Relaxed structures: VWGe4

In VWGe4, every V atom was replaced by Ti, Nb or Ta. Each began in the structure of VWGe4, and the atoms and the lattice relaxed within its symmetry.

VWGe4 (P4/mmm), relaxed in PBE (Quantum ESPRESSO):
{"group": "P4/mmm", "cell": {"a": 3.312, "c": 8.267}, "sites": [["Ge", "2g", 0, 0, 0.3338], ["Ge", "2h", 0.5, 0.5, 0.1576], ["V", "1a", 0, 0, 0], ["W", "1d", 0.5, 0.5, 0.5]]}

TiWGe4 (P4/mmm), relaxed in PBEsol (our DFT code):
{"group": "P4/mmm", "cell": {"a": 3.299, "c": 8.373}, "sites": [["Ge", "2g", 0, 0, 0.3375], ["Ge", "2h", 0.5, 0.5, 0.1652], ["Ti", "1a", 0, 0, 0], ["W", "1d", 0.5, 0.5, 0.5]]}

TiWGe4 (P4/mmm), relaxed in r2SCAN (our DFT code):
{"group": "P4/mmm", "cell": {"a": 3.319, "c": 8.395}, "sites": [["Ge", "2g", 0, 0, 0.3385], ["Ge", "2h", 0.5, 0.5, 0.1665], ["Ti", "1a", 0, 0, 0], ["W", "1d", 0.5, 0.5, 0.5]]}

TiWGe4 (P4/mmm), relaxed in PBE (CP2K):
{"group": "P4/mmm", "cell": {"a": 3.351, "c": 8.501}, "sites": [["Ge", "2g", 0, 0, 0.3394], ["Ge", "2h", 0.5, 0.5, 0.1641], ["Ti", "1a", 0, 0, 0], ["W", "1d", 0.5, 0.5, 0.5]]}

NbWGe4 (P4/mmm), relaxed in r2SCAN (our DFT code):
{"group": "P4/mmm", "cell": {"a": 3.35, "c": 8.343}, "sites": [["Ge", "2g", 0, 0, 0.3394], ["Ge", "2h", 0.5, 0.5, 0.166], ["Nb", "1a", 0, 0, 0], ["W", "1d", 0.5, 0.5, 0.5]]}

NbWGe4 (P4/mmm), relaxed in PBE (CP2K):
{"group": "P4/mmm", "cell": {"a": 3.383, "c": 8.451}, "sites": [["Ge", "2g", 0, 0, 0.3402], ["Ge", "2h", 0.5, 0.5, 0.1648], ["Nb", "1a", 0, 0, 0], ["W", "1d", 0.5, 0.5, 0.5]]}

TaWGe4 (P4/mmm), relaxed in PBE (Quantum ESPRESSO):
{"group": "P4/mmm", "cell": {"a": 3.368, "c": 8.402}, "sites": [["Ge", "2g", 0, 0, 0.3389], ["Ge", "2h", 0.5, 0.5, 0.1655], ["Ta", "1a", 0, 0, 0], ["W", "1d", 0.5, 0.5, 0.5]]}

NbWGe4 (P4/mmm), held on the lattice of VWGe4, relaxed in PBEsol (our DFT code):
{"group": "P4/mmm", "cell": {"a": 3.272, "c": 8.169}, "sites": [["Ge", "2g", 0, 0, 0.3373], ["Ge", "2h", 0.5, 0.5, 0.1666], ["Nb", "1a", 0, 0, 0], ["W", "1d", 0.5, 0.5, 0.5]]}

NbWGe4 (P4/mmm), held on the lattice of VWGe4, relaxed in r2SCAN (our DFT code):
{"group": "P4/mmm", "cell": {"a": 3.29, "c": 8.177}, "sites": [["Ge", "2g", 0, 0, 0.3379], ["Ge", "2h", 0.5, 0.5, 0.1669], ["Nb", "1a", 0, 0, 0], ["W", "1d", 0.5, 0.5, 0.5]]}

NbWGe4 (P4/mmm), held on the lattice of VWGe4, relaxed in PBE (CP2K):
{"group": "P4/mmm", "cell": {"a": 3.324, "c": 8.295}, "sites": [["Ge", "2g", 0, 0, 0.3388], ["Ge", "2h", 0.5, 0.5, 0.1658], ["Nb", "1a", 0, 0, 0], ["W", "1d", 0.5, 0.5, 0.5]]}
